Relaxed structures: BeTe

In BeTe, one Te atom in 27 was replaced by Cl or Sn. All runs used one cell of 54 atoms, in which the atoms and the lattice relaxed.

BeTe (F-43m), relaxed in r2SCAN+D3(BJ)-ATM:
{"group": "F-43m", "cell": {"a": 5.631}, "sites": [["Be", "4a", 0, 0, 0], ["Te", "4d", 0.25, 0.25, 0.75]]}

Cl substituting for Te in BeTe (F-43m), 1 in 27, relaxed in r2SCAN:
54
Lattice="0.001 8.4552 8.4566 8.4552 0.001 8.4566 8.488 8.488 -0.0317" pbc="T T T"
Be 5.652 2.888 2.79
Be 2.892 5.648 2.79
Cl 4.389 4.385 4.044
Te 7.064 7.06 4.179
Te 9.875 9.871 4.175
Be 5.666 5.662 5.571
Be 8.464 8.46 5.618
Be 11.04 11.036 5.863
Te 7.032 4.234 6.999
Te 4.238 7.028 6.999
Te 9.883 7.056 7.02
Te 7.06 9.879 7.02
Te 12.727 9.871 7.028
Te 9.875 12.723 7.028
Be 5.641 2.832 8.448
Be 2.836 5.637 8.448
Be 8.469 5.652 8.436
Be 5.656 8.465 8.436
Be 11.285 8.46 8.44
Be 8.464 11.281 8.44
Te 12.723 7.059 9.84
Te 9.883 9.879 9.844
Te 15.541 9.904 9.818
Te 7.063 12.719 9.84
Te 12.715 12.711 9.829
Te 9.908 15.537 9.818
Te 9.906 4.234 9.872
Te 7.054 7.05 9.85
Te 4.238 9.902 9.872
Be 8.469 8.465 11.248
Be 14.124 8.494 11.234
Be 11.3 11.296 11.245
Be 8.498 14.12 11.234
Be 8.456 2.833 11.262
Be 5.64 5.636 11.264
Be 2.837 8.452 11.262
Te 15.531 12.711 12.645
Te 12.715 15.527 12.645
Te 9.908 7.025 12.664
Te 7.029 9.904 12.664
Te 12.707 9.883 12.653
Te 9.887 12.703 12.653
Be 8.457 5.638 14.067
Be 5.642 8.453 14.067
Be 11.292 8.47 14.066
Be 8.474 11.288 14.066
Be 14.115 11.296 14.06
Be 11.3 14.111 14.06
Te 9.879 9.875 15.48
Te 12.707 12.703 15.472
Te 15.542 15.538 15.451
Be 8.467 8.463 16.892
Be 11.293 11.289 16.885
Be 14.126 14.122 16.861

Cl substituting for Te in BeTe (F-43m), 1 in 27, relaxed in PBEsol:
54
Lattice="0 8.3771 8.3769 8.3771 0 8.3769 8.4053 8.4053 -0.0282" pbc="T T T"
Be 5.587 2.865 2.781
Be 2.869 5.583 2.781
Cl 4.328 4.324 4.04
Te 6.993 6.989 4.142
Te 9.78 9.776 4.135
Be 5.587 5.583 5.498
Be 8.382 8.378 5.567
Be 10.978 10.974 5.767
Te 6.965 4.194 6.932
Te 4.197 6.961 6.932
Te 9.79 6.987 6.955
Te 6.991 9.786 6.955
Te 12.61 9.776 6.965
Te 9.78 12.606 6.965
Be 5.591 2.805 8.368
Be 2.809 5.587 8.368
Be 8.389 5.597 8.356
Be 5.601 8.385 8.356
Be 11.177 8.378 8.362
Be 8.382 11.173 8.362
Te 15.394 9.807 9.728
Te 12.593 12.589 9.739
Te 9.811 15.39 9.728
Te 9.813 4.193 9.78
Te 6.987 6.983 9.757
Te 12.603 6.989 9.752
Te 4.197 9.809 9.78
Te 9.79 9.786 9.753
Te 6.993 12.599 9.752
Be 8.389 8.385 11.144
Be 13.991 8.412 11.13
Be 11.193 11.189 11.14
Be 8.416 13.987 11.13
Be 8.377 2.805 11.154
Be 5.587 5.583 11.157
Be 2.809 8.373 11.154
Te 9.813 6.961 12.547
Te 6.965 9.809 12.547
Te 12.586 9.789 12.535
Te 9.793 12.582 12.535
Te 15.383 12.589 12.529
Te 12.593 15.379 12.529
Be 8.377 5.587 13.936
Be 5.591 8.373 13.936
Be 11.186 8.39 13.936
Be 8.394 11.182 13.936
Be 13.981 11.189 13.929
Be 11.193 13.977 13.929
Te 9.786 9.782 15.336
Te 12.586 12.582 15.329
Te 15.394 15.39 15.311
Be 8.388 8.384 16.734
Be 11.186 11.182 16.727
Be 13.991 13.987 16.706

Cl substituting for Te in BeTe (F-43m), 1 in 27, relaxed in r2SCAN+D3(BJ)-ATM:
54
Lattice="0 8.4142 8.4143 8.4142 0 8.4143 8.4442 8.4442 -0.03" pbc="T T T"
Be 5.623 2.87 2.781
Be 2.874 5.619 2.781
Cl 4.359 4.355 4.045
Te 7.026 7.022 4.16
Te 9.827 9.823 4.154
Be 5.624 5.62 5.532
Be 8.421 8.417 5.59
Be 11 10.996 5.819
Te 6.996 4.213 6.962
Te 4.217 6.992 6.962
Te 9.834 7.02 6.985
Te 7.024 9.83 6.985
Te 12.665 9.823 6.992
Te 9.827 12.661 6.992
Be 5.614 2.818 8.405
Be 2.822 5.61 8.405
Be 8.426 5.623 8.393
Be 5.627 8.422 8.393
Be 11.229 8.417 8.398
Be 8.421 11.225 8.398
Te 9.857 4.213 9.824
Te 7.019 7.015 9.801
Te 12.659 7.022 9.794
Te 9.834 9.83 9.795
Te 4.217 9.853 9.824
Te 15.463 9.852 9.77
Te 12.65 12.646 9.781
Te 7.026 12.655 9.794
Te 9.856 15.459 9.77
Be 8.414 2.818 11.205
Be 5.612 5.608 11.207
Be 2.822 8.41 11.205
Be 8.426 8.422 11.192
Be 14.054 8.45 11.179
Be 11.243 11.239 11.189
Be 8.454 14.05 11.179
Te 9.857 6.991 12.603
Te 12.643 9.833 12.59
Te 6.995 9.853 12.603
Te 9.837 12.639 12.59
Te 15.453 12.646 12.583
Te 12.65 15.449 12.583
Be 8.414 5.61 13.997
Be 5.614 8.41 13.997
Be 11.236 8.428 13.997
Be 8.432 11.232 13.997
Be 14.044 11.239 13.99
Be 11.243 14.04 13.99
Te 9.83 9.826 15.404
Te 12.643 12.639 15.396
Te 15.463 15.459 15.377
Be 8.425 8.421 16.809
Be 11.236 11.232 16.802
Be 14.054 14.05 16.779

Sn substituting for Te in BeTe (F-43m), 1 in 27, spin-polarized, relaxed in r2SCAN:
{"group": "F-43m", "cell": {"a": 16.981}, "sites": [["Be", "4a", 0, 0, 0], ["Be", "16e", 0.1646, 0.1646, 0.6646], ["Be", "16e", 0.1667, 0.1667, 0.3333], ["Be", "24f", 0, 0, 0.3333], ["Be", "48h", 0.0001, 0.1667, 0.1667], ["Sn", "4d", 0.25, 0.25, 0.75], ["Te", "16e", 0.0833, 0.0833, 0.0833], ["Te", "16e", 0.0833, 0.0833, 0.4167], ["Te", "24g", 0.0833, 0.25, 0.25], ["Te", "48h", 0.0833, 0.0833, 0.7503]]}

Sn substituting for Te in BeTe (F-43m), 1 in 27, spin-polarized, relaxed in PBEsol:
{"group": "F-43m", "cell": {"a": 16.821}, "sites": [["Be", "4a", 0, 0, 0], ["Be", "16e", 0.1648, 0.1648, 0.6648], ["Be", "16e", 0.1667, 0.1667, 0.3333], ["Be", "24f", 0, 0, 0.3333], ["Be", "48h", 0.0001, 0.1667, 0.1667], ["Sn", "4d", 0.25, 0.25, 0.75], ["Te", "16e", 0.0833, 0.0833, 0.0833], ["Te", "16e", 0.0833, 0.0833, 0.4167], ["Te", "24g", 0.0833, 0.25, 0.25], ["Te", "48h", 0.0833, 0.0833, 0.7503]]}

Sn substituting for Te in BeTe (F-43m), 1 in 27, spin-polarized, relaxed in r2SCAN+D3(BJ)-ATM:
{"group": "F-43m", "cell": {"a": 16.896}, "sites": [["Be", "4a", 0, 0, 0], ["Be", "16e", 0.1647, 0.1647, 0.6647], ["Be", "16e", 0.1667, 0.1667, 0.3333], ["Be", "24f", 0, 0, 0.3333], ["Be", "48h", 0.0001, 0.1667, 0.1667], ["Sn", "4d", 0.25, 0.25, 0.75], ["Te", "16e", 0.0833, 0.0833, 0.0833], ["Te", "16e", 0.0833, 0.0833, 0.4167], ["Te", "24g", 0.0833, 0.25, 0.25], ["Te", "48h", 0.0833, 0.0833, 0.7503]]}
